Trigonal Sn4TaGe3 from first principles

Sn4TaGe3 was derived from Sn4SiGe3 (P3m1; itself made from Ge by substitution) by replacing Si by Ta.

Method
GPAW relaxed the cell in PBE, with GPAW's PBE PAW data sets, plane waves to 550 eV, Gaussian smearing of 0.1 eV. A copy was also relaxed with the machine-learned potential SevenNet-l3i5.

Computing times, on virtual CPUs of a shared server
Method | k-points | One run
PBE (GPAW) | 10×10×3 | 2.3 min on 4 CPUs
rSCAN (GPAW) | 10×10×3 | 16 min on 8 CPUs
SevenNet-l3i5 | n/a | under 1 s on 1 CPU
One run is the wall time to compute the 8-atom cell from scratch, at fixed geometry with those k-points, plus any analysis of its bands, orbitals and charges, which differs between methods.

A machine-learned potential finds that this structure, once disturbed, distorts and gains at least 219 meV per atom. The density of states is a broadened average over interpolated bands, and can be 20% or more from the value at the Fermi level itself.

Properties
Property | Method and value
Formation energy (eV/atom) | PBE gives 0.419, SevenNet-l3i5 gives 0.397
Volume per atom (Å³) | PBE gives 30.45, SevenNet-l3i5 gives 29.57
Density of states at E_F (states/eV per atom) | PBE gives 0.61

It has no band gap in PBE, and the states at the Fermi level are mainly Ta d. The tight-binding model GFN1-xTB has no result, as it failed a test of convergence.

Stability
At 0 K, SevenNet-l3i5 finds almost no stiffness against one strain. In PBE it is unstable against its elements.

Structure
The crystal is trigonal (P3m1). Its primitive cell in fractional coordinates:
a, b, c = 4.357, 4.357, 14.815 Å; α, β, γ = 90°, 90°, 120°
Ta 0 0 0.6642
Ge 0.3333 0.6667 0.4048
Ge 0 0 0.8359
Ge 0.6667 0.3333 0.1614
Sn 0.3333 0.6667 0.5874
Sn 0.3333 0.6667 0.903
Sn 0.3333 0.6667 0.0995
Sn 0.6667 0.3333 0.3438